Relaxed structures from a DFT study of Ce on Ti's site in TiO2 (I41/amd)

They can include metastable forms and reference structures, such as a clean host or a free molecule. Learned potentials proposed many of the starting structures, and made any amorphous part.

A periodic cell (CeO96Ti47, charge +4), relaxed in r2SCAN:
144
Lattice="0 -7.5551 9.58 0 7.5551 9.58 -11.3326 -7.5551 0" pbc="T T T"
O -3.722 -2.825 0.8
O -10.62 -6.348 0.955
Ti -7.414 -4.74 1.136
O -9.708 -5.439 1.436
O -5.664 -4.686 1.554
O -1.862 -0.769 1.613
O -7.726 -4.722 3.028
O -11.326 -8.535 3.224
O -3.828 -4.75 3.183
O -3.777 -0.979 3.178
Ti -9.409 -8.522 3.599
Ti -5.702 -4.742 3.594
Ti -5.673 -0.984 3.587
Ti -1.897 -0.964 3.605
Ti -9.525 -4.774 3.758
O -9.473 -6.648 4.031
O -5.734 -6.619 3.964
O -5.73 -2.869 3.99
O -1.932 -2.85 3.999
O -1.919 0.9 4.087
O -5.69 -4.746 5.543
O -9.396 -8.526 5.591
O -1.86 -4.75 5.577
O -9.431 -4.739 5.608
O -5.625 -0.988 5.58
O -1.895 -0.988 5.617
O -1.946 2.813 5.691
Ti -9.343 -10.425 5.936
Ti -9.412 -6.691 6.021
Ti -5.676 -6.633 5.972
Ti -5.673 -2.857 5.992
Ti -1.92 -2.875 5.972
Ti -9.421 -2.795 5.998
Ti -5.62 0.9 5.974
Ti -1.895 0.848 6.058
O -11.306 -10.347 6.293
O -11.325 -6.603 6.399
O -7.548 -6.641 6.39
O -3.775 -6.619 6.374
O -7.553 -2.865 6.399
O -3.774 -2.906 6.402
O -11.322 -2.822 6.417
O -3.769 0.89 6.419
O -9.4 -10.369 7.899
O -9.431 -6.602 7.988
O -5.659 -6.589 7.951
O -1.879 -6.586 7.969
O -5.654 -2.858 7.984
O -1.856 -2.816 7.978
O -9.445 -2.724 7.982
O -5.647 0.945 7.98
O -1.885 0.957 8.014
O -1.865 4.812 7.992
Ti -11.268 -10.214 8.15
Ti -11.316 -6.496 8.329
Ti -7.53 -10.394 8.378
Ti -7.523 -6.613 8.396
Ti -3.775 -6.627 8.376
Ti -3.759 -2.85 8.378
Ti -7.538 -2.835 8.39
Ti -11.318 -2.74 8.366
Ti -7.515 0.92 8.363
Ti -3.781 0.935 8.414
O -0.051 -4.653 8.643
O -0.015 -0.857 8.744
O -7.524 -8.511 8.793
O -3.756 -8.494 8.787
O -7.592 -4.722 8.783
O -3.76 -4.736 8.818
O -11.319 -4.62 8.787
O -3.787 -0.975 8.807
O -7.516 -0.947 8.784
O -3.76 2.831 8.8
O -0.005 6.797 8.941
O -10.877 -10.188 10.216
O -7.722 -10.422 10.367
O -7.509 -6.611 10.365
O -3.953 -6.631 10.359
O -3.63 -2.894 10.399
O -7.594 -2.84 10.365
O -7.516 0.925 10.366
O -3.746 0.926 10.395
O -0.045 1.03 10.35
O -0.028 4.767 10.411
Ti -7.549 -8.512 10.764
Ti -3.782 -8.493 10.788
Ti -11.309 -8.311 10.775
Ti -7.63 -4.731 10.759
Ti -3.981 -4.741 10.773
Ce -0.434 -4.295 10.769
Ti -7.522 -0.967 10.775
Ti -3.756 -0.966 10.774
Ti -3.726 2.838 10.763
Ti -0.017 2.873 10.799
Ti -11.32 -1.038 10.852
O -5.676 -8.583 11.183
O -9.427 -8.337 11.187
O -9.482 -4.722 11.177
O -5.745 -4.664 11.198
O -1.831 -1.069 11.151
O -5.635 -1.024 11.168
O -9.427 -0.946 11.19
O -1.898 2.851 11.196
O -2.086 -5.198 11.333
O -11.324 -8.517 12.731
O -7.558 -8.541 12.766
O -7.598 -4.762 12.767
O -3.85 -4.706 12.806
O -7.537 -0.948 12.756
O -3.75 -0.937 12.753
O -0.027 2.848 12.765
O -0.074 -4.679 12.9
Ti -9.425 -8.519 13.157
Ti -9.478 -4.747 13.178
Ti -5.755 -4.744 13.238
Ti -5.646 -0.965 13.166
Ti -1.875 -0.974 13.172
Ti -1.923 2.805 13.185
Ti -2.054 -4.79 13.41
O -9.413 -2.848 13.55
O -9.482 -10.404 13.569
O -9.464 -6.627 13.573
O -5.682 -6.645 13.581
O -1.904 -2.868 13.58
O -5.689 -2.845 13.589
O -1.89 0.923 13.563
O -5.62 -0.951 15.148
O -9.412 -8.511 15.155
O -9.428 -4.742 15.152
O -5.643 -4.745 15.174
O -1.871 -0.956 15.15
Ti -9.353 -6.627 15.532
Ti -5.621 -2.837 15.563
Ti -1.883 -2.806 15.601
Ti -1.931 0.928 15.559
O -7.514 -6.655 15.948
O -11.306 -6.642 15.941
O -7.503 -2.858 15.951
O -3.756 -2.837 15.991
O -9.397 -6.579 17.517
O -5.648 -2.825 17.572
Ti -11.274 -6.524 17.78
Ti -3.773 -2.823 17.981
O -7.523 -4.734 18.337

A periodic cell (CeO96Ti47, charge +1, atomic moments summing to 0.8 μB), relaxed in r2SCAN:
144
Lattice="0 -7.5551 9.58 0 7.5551 9.58 -11.3326 -7.5551 0" pbc="T T T"
O -3.781 -2.83 0.803
Ti -7.461 -4.725 1.252
O -1.888 -0.958 1.614
O -5.624 -4.722 1.652
O -11.331 -8.496 3.179
O -3.748 -4.724 3.208
O -3.779 -0.929 3.196
O -7.484 -4.728 3.276
Ti -9.434 -8.491 3.601
Ti -5.666 -0.944 3.609
Ti -1.895 -0.939 3.598
Ti -9.393 -4.721 3.698
Ti -5.631 -4.722 3.661
O -9.425 -6.615 4.021
O -5.623 -6.619 4.034
O -5.629 -2.825 4.033
O -1.896 -2.832 4.003
O -1.908 0.936 4.022
O -9.409 -8.496 5.596
O -9.37 -4.72 5.641
O -5.64 -4.722 5.627
O -1.853 -4.724 5.59
O -5.667 -0.945 5.604
O -1.925 -0.944 5.594
O -1.964 2.831 5.643
Ti -9.425 -10.392 5.969
Ti -9.415 -6.626 6.007
Ti -5.656 -6.621 6.01
Ti -9.417 -2.82 6.004
Ti -5.66 -2.823 6.008
Ti -1.916 -2.835 5.968
Ti -5.671 0.934 6.009
Ti -1.914 0.93 6.004
O -0.001 -2.703 6.316
O -7.532 -6.626 6.413
O -3.767 -6.615 6.42
O -7.534 -2.821 6.415
O -3.772 -2.834 6.419
O -3.798 0.93 6.415
O 0 0.969 6.367
O 0.001 4.695 6.367
O -9.462 -10.468 7.984
O -9.431 -6.572 7.973
O -5.656 -6.626 8.009
O -1.869 -6.53 7.983
O -9.432 -2.856 7.976
O -1.876 -2.892 7.979
O -5.657 -2.816 8.007
O -5.675 0.929 8.007
O -1.899 0.969 7.976
O -1.901 4.685 7.974
Ti -0.002 -2.632 8.243
Ti 0 1.009 8.318
Ti 0 4.658 8.318
Ti -7.55 -10.401 8.411
Ti -7.548 -6.614 8.401
Ti -3.781 -6.597 8.41
O -0.001 -4.722 8.381
Ti -7.548 -2.834 8.403
Ti -3.787 -2.838 8.412
Ti -3.783 0.947 8.403
Ti -7.546 0.951 8.413
O -11.311 -8.397 8.692
O -0.02 6.508 8.692
O -7.602 -8.508 8.8
O -3.73 -8.49 8.8
O -7.542 -4.723 8.805
O -3.789 -4.718 8.83
O -7.589 -0.939 8.803
O -3.742 -0.948 8.802
O -3.79 2.835 8.805
O 0.001 2.833 8.787
O -11.308 -14.332 10.21
O -0.025 -2.667 10.209
O -11.33 -2.861 10.349
O -0.002 0.972 10.349
O -7.527 -10.391 10.394
O -7.552 -6.614 10.383
O -3.802 -6.607 10.394
O -7.548 -2.834 10.384
O -3.795 -2.833 10.396
O -7.54 0.945 10.396
O -3.783 0.946 10.383
Ce -11.328 -12.278 10.76
Ti -7.55 -8.504 10.789
Ti -3.781 -8.496 10.79
Ti -7.578 -4.725 10.786
Ti -3.872 -4.72 10.83
Ti -11.329 -1.029 10.789
Ti -7.55 -0.946 10.792
Ti -3.782 -0.942 10.791
Ti 0 -0.861 10.788
Ti -3.754 2.836 10.786
Ti 0 2.833 10.796
O -9.443 -8.488 11.194
O -5.665 -8.499 11.197
O -9.45 -4.722 11.19
O -5.709 -4.722 11.233
O -9.44 -0.971 11.197
O -5.666 -0.943 11.2
O -1.892 -0.919 11.196
O -1.882 2.834 11.19
O -9.3 -12.26 11.322
O -2.033 -4.732 11.322
O -7.553 -8.513 12.775
O -7.585 -4.72 12.788
O -3.779 -0.966 12.778
O -7.552 -0.924 12.779
O 0 -0.948 12.758
O 0 2.832 12.766
O -3.849 -4.72 12.856
O 0 -4.722 12.986
Ti -9.436 -8.505 13.178
Ti -9.449 -4.719 13.182
Ti -5.705 -4.722 13.241
Ti -1.898 -0.953 13.181
Ti -5.666 -0.944 13.192
Ti -1.885 2.832 13.182
Ti -1.948 -4.722 13.281
O -9.421 -10.38 13.602
O -9.435 -6.613 13.583
O -5.704 -6.618 13.614
O -9.436 -2.828 13.585
O -5.706 -2.825 13.614
O -1.906 -2.829 13.602
O -1.895 0.939 13.585
O -9.408 -8.5 15.175
O -9.481 -4.721 15.17
O -5.692 -4.722 15.207
O -5.667 -0.945 15.185
O -1.924 -0.949 15.176
Ti -9.415 -6.61 15.549
Ti -1.905 0.946 15.548
Ti -5.675 -2.823 15.59
Ti -1.916 -2.819 15.588
O 0.001 0.814 15.896
O -7.561 -6.611 15.999
O -7.565 -2.829 16.001
O -3.8 -2.819 15.993
O -9.456 -6.55 17.56
O -5.676 -2.815 17.588
Ti -11.33 -6.811 17.824
Ti -3.784 -2.829 17.981
O -7.542 -4.725 18.409

A periodic cell (CeO96Ti47, charge +3, atomic moments summing to 0.9 μB), relaxed in r2SCAN:
144
Lattice="0 -7.5551 9.58 0 7.5551 9.58 -11.3326 -7.5551 0" pbc="T T T"
O -3.803 -2.825 0.808
Ti -7.531 -4.728 1.2
O -5.662 -4.725 1.613
O -1.903 -0.966 1.616
O -7.49 -4.735 3.232
O -3.779 -4.724 3.186
O -3.779 -0.91 3.179
O -0.016 -0.901 3.187
Ti -9.449 -8.495 3.595
Ti -5.633 -4.728 3.626
Ti -1.898 -0.95 3.593
Ti -9.299 -4.724 3.685
O -9.402 -6.618 4.019
O -5.639 -6.634 3.991
O -5.651 -2.819 3.989
O -1.905 -2.828 3.983
O -1.906 0.958 4.112
O -9.428 -8.506 5.585
O -9.411 -4.724 5.638
O -5.675 -4.726 5.587
O -1.909 -4.726 5.568
O -1.912 -0.983 5.602
O -5.699 -0.921 5.559
O -1.803 2.827 5.929
Ti -9.429 -10.379 5.972
Ti -9.442 -6.627 5.999
Ti -5.7 -6.631 5.96
Ti -1.904 -2.866 5.972
Ti -9.445 -2.82 5.997
Ti -5.705 -2.82 5.959
Ti -5.675 0.934 6.001
Ti -1.911 0.799 6.13
O -0.01 -2.802 6.35
O -11.329 -6.666 6.411
O -7.558 -6.635 6.389
O -3.797 -6.647 6.355
O -11.331 -2.791 6.409
O -7.56 -2.815 6.391
O -3.799 -2.805 6.353
O -3.793 0.95 6.42
O -1.908 -6.602 7.949
O -1.912 -2.843 7.946
O -9.448 -10.393 7.96
O -5.681 -6.67 7.959
O -9.43 -6.571 7.985
O -9.431 -2.874 7.986
O -5.682 -2.778 7.958
O -5.685 0.946 7.978
O -1.905 0.865 8.044
O -1.906 4.789 8.046
Ti -11.331 -10.347 8.288
Ti -3.786 -6.7 8.294
Ti -3.794 -2.747 8.293
Ti -7.576 -10.397 8.391
Ti -11.297 -6.612 8.368
Ti -7.545 -6.64 8.381
Ti -11.307 -2.843 8.367
Ti -7.552 -2.812 8.378
Ti -7.569 0.941 8.393
Ti -3.81 0.959 8.407
O -3.959 -4.725 8.621
O -0.014 -4.724 8.64
O -11.289 -0.979 8.748
O -11.278 -8.473 8.754
O -7.581 -8.511 8.79
O -3.813 -8.509 8.789
O -7.527 -4.724 8.792
O -7.58 -0.942 8.793
O -3.813 -0.939 8.788
O -3.778 2.83 8.803
O -0.044 2.829 8.783
O -0.111 -6.726 10.285
O -3.731 -6.566 10.321
O -3.742 -2.878 10.317
O -0.147 -2.727 10.285
O -7.543 -10.391 10.378
O -7.593 -6.614 10.368
Ti -4.149 -4.724 10.432
O -7.586 -2.838 10.37
O -7.547 0.938 10.378
O -3.808 0.931 10.386
O -0.008 0.954 10.371
O -0.015 4.704 10.369
Ti -7.704 -4.725 10.711
Ti -0.066 2.83 10.745
Ti -7.566 -8.505 10.779
Ti -3.782 -8.5 10.785
Ce -0.155 -4.728 10.832
Ti -7.565 -0.95 10.781
Ti -3.783 -0.945 10.785
Ti -0.001 -0.882 10.778
Ti -3.807 2.831 10.777
Ti -0.002 6.539 10.778
O -9.459 -8.532 11.188
O -5.668 -8.462 11.173
O -9.502 -4.721 11.187
O -5.77 -4.729 11.235
O -5.668 -0.989 11.175
O -9.458 -0.934 11.189
O -1.904 -0.92 11.199
O -1.919 2.826 11.173
O -9.383 -12.273 11.292
O -2.624 -4.702 11.776
O -7.556 -8.455 12.764
O -3.495 -4.76 12.812
O -7.661 -4.727 12.814
O -7.555 -0.987 12.767
O -3.778 -0.988 12.76
O -0.015 -0.999 12.768
O -0.055 2.832 12.759
O -11.281 -12.272 13.064
Ti -9.45 -8.506 13.176
Ti -5.673 -8.486 13.159
Ti -9.582 -4.721 13.216
Ti -5.934 -4.729 13.224
Ti -5.672 -0.969 13.162
Ti -1.898 -0.948 13.174
Ti -1.925 2.828 13.16
O -9.388 -10.384 13.599
O -9.493 -6.617 13.572
O -5.584 -6.571 13.553
O -5.583 -2.885 13.553
O -9.492 -2.829 13.572
O -1.903 0.93 13.565
Ti -1.634 -4.726 13.735
O -1.921 -2.856 13.7
O -5.701 -0.978 15.14
O -9.435 -8.495 15.164
O -9.487 -4.723 15.16
O -5.729 -4.728 15.162
O -1.909 -0.914 15.188
Ti -9.425 -6.621 15.551
Ti -5.678 -2.834 15.581
Ti -1.897 0.97 15.554
Ti -1.917 -2.695 15.708
O -0.009 0.91 15.931
O -7.559 -6.603 15.966
O -7.559 -2.852 15.967
O -3.795 -2.847 16.002
O -9.447 -6.613 17.541
O -5.686 -2.845 17.559
Ti -11.322 -6.665 17.87
Ti -3.816 -2.853 17.99
O -7.578 -4.728 18.388

A periodic cell (CeO48Ti23, charge +1, atomic moments summing to 0.8 μB), relaxed in r2SCAN:
72
Lattice="0 0 9.58 -7.5551 7.5551 0 -9.4438 -1.8888 4.79" pbc="T T T"
Ti -7.523 6.522 1.142
Ti -3.857 2.851 1.216
O -5.698 2.851 1.625
O -9.42 6.586 1.567
O -7.529 6.637 3.137
O -7.603 2.864 3.162
O -11.311 6.707 3.179
O -3.898 2.796 3.29
Ti -9.491 2.886 3.502
Ti -9.406 6.639 3.531
Ti -5.626 -0.95 3.593
Ti -5.769 2.818 3.634
O -9.433 0.942 3.796
O -9.449 4.797 3.907
O -5.745 0.929 4.032
O -1.786 1.003 3.977
O -13.208 4.718 3.992
O -5.708 4.715 4.002
O -9.437 -1.087 5.437
O -9.466 2.982 5.445
O -9.449 6.656 5.527
O -5.625 -0.95 5.578
O -13.27 2.84 5.582
O -5.686 2.82 5.599
Ti -9.461 4.813 5.941
Ce -9.436 0.949 6.034
Ti -5.571 0.924 6.002
Ti -1.848 0.961 5.977
Ti -13.216 4.721 5.978
Ti -5.678 4.708 5.984
O -3.735 0.929 6.415
O -15.099 4.717 6.38
O -11.336 4.753 6.381
O -7.568 4.751 6.362
O -7.377 0.882 6.582
O -11.495 1.018 6.578
O -1.831 0.891 7.945
O -9.456 4.688 7.929
O -5.676 4.604 7.971
O -13.215 4.711 7.972
O -5.531 0.981 8.084
Ti -7.58 4.7 8.331
O -9.435 0.941 8.409
Ti -3.665 0.958 8.428
Ti -15.106 4.694 8.37
Ti -11.325 4.749 8.369
Ti -7.327 0.914 8.524
Ti -11.547 0.976 8.52
O -7.525 6.534 8.697
O -7.544 -0.958 8.794
O -11.319 2.845 8.796
O -7.65 2.774 8.774
O -3.668 2.844 8.826
O -11.272 6.615 8.792
O -7.535 4.676 10.325
O -3.753 0.956 10.392
O -15.097 4.706 10.363
O -11.349 4.736 10.361
O -7.416 0.924 10.461
O -11.47 0.964 10.456
Ti -7.502 -0.997 10.785
Ti -7.585 2.811 10.772
Ti -11.374 2.881 10.784
Ti -11.311 6.619 10.773
O -9.409 -0.932 11.11
O -9.47 2.84 11.118
O -5.628 -0.98 11.179
O -13.251 2.881 11.183
O -7.517 -1.011 12.745
O -11.359 2.878 12.746
Ti -9.393 -0.979 13.074
Ti -13.254 2.833 13.175

A periodic cell (CeO48Ti23, charge +4), relaxed in HSE06:
72
Lattice="0 0 9.58 -7.5551 7.5551 0 -9.4438 -1.8888 4.79" pbc="T T T"
Ti -3.954 2.864 1.181
Ti -7.667 6.384 1.24
O -9.415 6.799 1.549
O -5.759 2.808 1.666
O -7.492 6.621 3.137
O -11.305 6.695 3.102
O -7.66 2.781 3.173
O -3.939 2.83 3.318
Ti -9.512 3.137 3.491
Ti -5.608 -0.965 3.567
Ti -9.466 6.771 3.554
Ti -5.834 2.787 3.656
O -9.461 4.871 3.863
O -9.475 0.684 3.953
O -5.793 0.898 4.022
O -1.874 1.019 3.995
O -13.18 4.712 3.972
O -5.765 4.681 4.056
O -9.344 3.047 5.425
O -5.342 -0.983 5.496
O -9.503 6.671 5.516
O -5.879 2.763 5.625
O -13.39 2.866 5.586
O -8.006 -0.997 5.777
Ti -13.038 4.719 5.937
Ti -5.518 0.856 5.958
Ti -1.906 1.002 5.98
Ce -9.564 1.059 6.003
Ti -5.679 4.61 6.014
Ti -9.401 4.873 6.021
O -15.145 5.303 6.252
O -7.43 0.109 6.437
O -3.778 1.029 6.362
O -11.292 4.632 6.397
O -11.577 0.916 6.54
O -7.568 4.823 6.466
O -1.931 0.882 7.908
O -5.734 1.028 7.883
O -13.306 4.652 7.859
O -5.707 4.725 8
O -9.465 4.793 7.968
O -9.352 0.994 8.097
Ti -3.812 0.976 8.383
Ti -11.363 4.731 8.406
Ti -7.556 4.674 8.395
Ti -11.62 1.005 8.482
Ti -15.107 4.679 8.522
Ti -7.556 0.855 8.564
O -11.416 6.63 8.745
O -11.392 2.858 8.804
O -7.568 2.86 8.83
O -3.787 2.858 8.834
O -7.489 -0.993 8.864
O -7.574 6.732 8.983
O -3.874 0.963 10.311
O -11.35 4.755 10.338
O -7.56 0.907 10.417
O -11.387 0.983 10.41
O -15.071 4.667 10.379
O -7.529 4.683 10.443
Ti -11.35 6.653 10.711
Ti -7.444 -1.038 10.801
Ti -7.616 2.748 10.8
Ti -11.375 2.863 10.788
O -9.442 -0.991 11.085
O -9.493 2.918 11.137
O -5.626 -0.944 11.152
O -13.275 2.794 11.206
O -7.515 -1.073 12.686
O -11.356 2.838 12.76
Ti -9.43 -1.019 12.898
Ti -13.268 2.85 13.17

A periodic cell (CeO48Ti23, charge +3, net moment 1 μB), relaxed in HSE06:
72
Lattice="0 0 9.58 -7.5551 7.5551 0 -9.4438 -1.8888 4.79" pbc="T T T"
Ti -4.156 2.877 0.861
Ti -7.545 6.514 1.191
O -9.444 6.637 1.628
O -5.768 2.85 1.684
O -3.412 2.812 3.149
O -7.546 6.617 3.167
O -11.32 6.68 3.179
O -7.666 2.828 3.253
Ti -5.639 -0.88 3.584
Ti -9.594 2.872 3.556
Ti -9.426 6.608 3.576
Ti -5.964 2.843 3.657
O -9.506 0.943 3.874
O -5.598 0.995 4.001
O -5.632 4.683 3.98
O -13.245 4.772 3.999
O -9.457 4.773 3.971
O -1.847 0.98 4.105
O -9.467 -1.084 5.481
O -13.268 2.836 5.521
O -9.668 2.929 5.495
O -5.677 -0.914 5.562
O -5.719 2.833 5.578
O -9.478 6.597 5.588
Ce -9.511 0.907 6.037
Ti -5.611 0.951 6.005
Ti -5.73 4.725 5.977
Ti -13.243 4.776 5.988
Ti -9.493 4.755 5.984
Ti -1.87 0.824 6.076
O -3.753 0.952 6.409
O -15.112 4.71 6.399
O -7.611 4.682 6.377
O -11.377 4.77 6.426
O -7.454 0.962 6.519
O -12.018 1.013 6.935
O -5.717 4.747 7.932
O -5.587 0.883 8.013
O -1.865 0.885 7.998
O -9.485 4.643 7.957
O -13.229 4.693 7.963
O -9.36 0.956 8.249
Ti -7.613 4.718 8.349
Ti -3.714 0.867 8.363
Ti -15.114 4.707 8.378
Ti -11.369 4.731 8.383
Ti -7.381 0.906 8.477
O -3.923 2.855 8.667
O -7.553 6.544 8.74
O -7.487 -0.969 8.822
O -7.486 2.81 8.842
O -11.304 6.6 8.81
Ti -11.03 0.949 8.918
O -11.368 2.832 8.911
O -3.742 1.011 10.332
O -15.133 4.692 10.345
O -7.604 4.698 10.349
O -7.55 0.928 10.423
O -11.371 4.788 10.399
O -11.23 0.955 10.663
Ti -7.686 2.813 10.729
Ti -7.517 -0.987 10.777
Ti -11.433 3.005 10.84
Ti -11.313 6.667 10.805
O -9.414 -1.036 11.181
O -5.647 -0.913 11.197
O -13.275 2.871 11.174
O -9.493 2.913 11.19
O -7.528 -0.928 12.761
O -11.417 2.908 12.78
Ti -9.378 -1.016 13.102
Ti -13.325 2.971 13.127

A periodic cell (CeO48Ti23, charge +2), relaxed in HSE06:
72
Lattice="0 0 9.58 -7.5551 7.5551 0 -9.4438 -1.8888 4.79" pbc="T T T"
Ti -3.834 2.813 1.204
Ti -7.524 6.544 1.178
O -5.689 2.836 1.618
O -9.421 6.63 1.577
O -11.311 6.603 3.139
O -7.537 6.642 3.144
O -3.858 2.825 3.222
O -7.584 2.863 3.191
Ti -9.504 2.88 3.5
Ti -9.412 6.598 3.539
Ti -5.595 -1.038 3.563
Ti -5.731 2.868 3.588
O -9.381 0.926 3.84
O -5.645 0.908 3.949
O -9.454 4.777 3.926
O -1.923 0.954 4.032
O -13.202 4.671 3.989
O -5.703 4.715 4.003
O -9.324 -1.073 5.464
O -5.612 -0.979 5.52
O -5.645 2.792 5.539
O -9.471 2.963 5.453
O -9.433 6.619 5.546
O -13.228 2.797 5.555
Ti -5.407 0.89 5.789
Ti -1.79 0.947 5.922
Ce -9.361 0.957 6.018
Ti -13.211 4.668 5.974
Ti -5.682 4.656 6.001
Ti -9.46 4.793 5.966
O -15.086 4.687 6.403
O -11.341 4.729 6.392
O -7.565 4.684 6.398
O -11.442 0.931 6.512
O -3.717 0.916 6.478
O -7.139 0.917 6.765
O -6.062 0.904 7.734
O -9.464 4.687 7.938
O -1.808 0.926 8.022
O -5.68 4.638 7.957
O -13.225 4.71 7.953
O -9.495 0.924 8.228
Ti -7.579 4.695 8.35
Ti -3.513 0.929 8.42
Ti -15.095 4.695 8.367
Ti -11.344 4.728 8.363
Ti -11.494 0.968 8.457
O -7.55 6.532 8.734
Ti -7.76 0.922 8.774
O -11.394 2.838 8.807
O -3.822 2.781 8.788
O -11.365 6.63 8.763
O -7.553 -0.99 8.883
O -7.591 2.805 8.882
O -11.331 4.735 10.336
O -11.377 0.944 10.411
O -3.766 0.932 10.355
O -15.093 4.649 10.383
O -7.545 4.713 10.368
O -7.588 0.916 10.564
Ti -7.476 -1.105 10.803
Ti -11.373 2.857 10.766
Ti -7.566 2.896 10.83
Ti -11.3 6.595 10.756
O -9.421 -1.012 11.166
O -5.636 -0.984 11.169
O -13.24 2.827 11.19
O -9.474 2.892 11.157
O -11.361 2.801 12.743
O -7.499 -1.054 12.759
Ti -9.318 -1.009 13.116
Ti -13.253 2.785 13.157

A periodic cell (CeO48Ti23), relaxed in HSE06:
72
Lattice="0 0 9.58 -7.5551 7.5551 0 -9.4438 -1.8888 4.79" pbc="T T T"
Ti -3.85 2.849 1.236
Ti -7.539 6.537 1.158
O -5.688 2.84 1.639
O -9.438 6.608 1.594
O -7.54 6.666 3.139
O -7.579 2.863 3.16
O -11.334 6.654 3.168
O -3.86 2.827 3.272
Ti -9.459 2.889 3.487
Ti -5.652 -0.944 3.599
Ti -5.695 2.82 3.636
Ti -9.432 6.636 3.551
O -9.439 0.943 3.767
O -9.432 4.806 3.915
O -5.721 0.932 4.045
O -1.914 0.969 4.023
O -13.216 4.721 4.013
O -5.709 4.724 4.017
O -9.437 -1.103 5.419
O -9.49 2.991 5.42
O -9.452 6.633 5.547
O -5.647 -0.947 5.578
O -13.255 2.841 5.576
O -5.667 2.825 5.591
Ti -9.46 4.795 5.946
Ce -9.444 0.942 5.981
Ti -5.592 0.928 6.029
Ti -1.879 0.954 5.987
Ti -13.221 4.722 5.987
Ti -5.674 4.715 5.987
O -3.757 0.95 6.427
O -15.107 4.705 6.398
O -7.565 4.723 6.382
O -11.34 4.76 6.401
O -7.398 0.931 6.56
O -11.492 0.98 6.557
O -1.86 0.898 7.943
O -9.453 4.656 7.928
O -13.22 4.713 7.961
O -5.66 4.666 7.955
O -5.575 0.936 8.059
O -9.435 0.939 8.204
Ti -7.566 4.69 8.342
Ti -3.752 0.955 8.424
Ti -15.109 4.707 8.378
Ti -11.332 4.736 8.378
Ti -7.505 0.928 8.491
Ti -11.397 0.957 8.488
O -7.543 6.522 8.703
O -7.494 -0.966 8.822
O -7.511 2.807 8.819
O -3.71 2.844 8.837
O -11.376 2.851 8.821
O -11.277 6.605 8.808
O -7.559 4.702 10.338
O -7.519 0.931 10.432
O -11.379 0.959 10.428
O -3.782 0.954 10.383
O -15.102 4.705 10.363
O -11.355 4.74 10.362
Ti -7.513 -0.985 10.78
Ti -7.562 2.823 10.778
Ti -11.374 2.876 10.776
Ti -11.325 6.619 10.777
O -9.43 -0.979 11.126
O -9.459 2.877 11.128
O -5.649 -0.952 11.195
O -13.24 2.851 11.192
O -7.534 -1.003 12.734
O -11.351 2.883 12.732
Ti -9.432 -1.009 13.069
Ti -13.234 2.834 13.177

A periodic cell (CeO48Ti23, charge +1, net moment 1 μB), relaxed in HSE06:
72
Lattice="0 0 9.58 -7.5551 7.5551 0 -9.4438 -1.8888 4.79" pbc="T T T"
Ti -3.865 2.852 1.24
Ti -7.534 6.517 1.19
O -9.435 6.633 1.6
O -5.703 2.842 1.659
O -7.543 6.685 3.144
O -7.61 2.764 3.19
O -11.333 6.662 3.175
O -3.855 2.84 3.266
Ti -9.468 3.088 3.459
Ti -5.645 -0.943 3.608
Ti -9.436 6.727 3.55
Ti -5.69 2.807 3.651
O -9.416 4.858 3.903
O -1.915 0.998 4.035
O -13.215 4.723 4.016
O -5.741 4.713 4.019
O -5.695 0.928 4.054
O -9.398 -1.119 5.39
O -9.496 3 5.392
O -5.653 -0.951 5.585
O -13.25 2.838 5.586
O -5.644 2.816 5.601
O -9.463 6.642 5.554
Ce -9.445 0.94 5.969
Ti -5.574 0.921 6.037
Ti -1.865 0.977 6.002
Ti -13.219 4.72 5.995
Ti -5.67 4.708 5.993
Ti -9.461 4.81 5.979
O -3.736 0.932 6.443
O -15.103 4.69 6.409
O -7.56 4.704 6.39
O -11.338 4.765 6.406
O -7.412 0.93 6.538
O -11.477 0.965 6.535
O -9.456 4.638 7.93
O -1.833 1.011 7.974
O -13.221 4.714 7.971
O -5.666 4.661 7.965
O -5.59 0.934 8.053
O -9.441 0.938 8.159
Ti -7.562 4.607 8.338
Ti -3.766 0.969 8.435
Ti -15.106 4.689 8.383
Ti -11.34 4.756 8.381
Ti -7.525 0.895 8.472
Ti -11.391 0.997 8.471
O -7.578 6.473 8.694
O -7.493 -0.971 8.824
O -7.516 2.781 8.83
O -11.375 2.859 8.823
O -3.737 2.85 8.845
O -11.246 6.621 8.808
O -7.537 4.686 10.345
O -7.556 0.916 10.424
O -11.346 0.97 10.421
O -3.807 0.956 10.388
O -15.076 4.689 10.365
O -11.377 4.752 10.362
Ti -7.502 -0.993 10.778
Ti -7.57 2.797 10.791
Ti -11.377 2.88 10.778
Ti -11.323 6.623 10.783
O -9.425 -1.075 11.114
O -9.458 2.967 11.116
O -5.653 -0.954 11.207
O -13.231 2.849 11.208
O -11.338 2.841 12.75
O -7.55 -0.959 12.752
Ti -9.421 -1.196 13.038
O -9.443 0.942 13.171
Ti -13.243 2.834 13.189
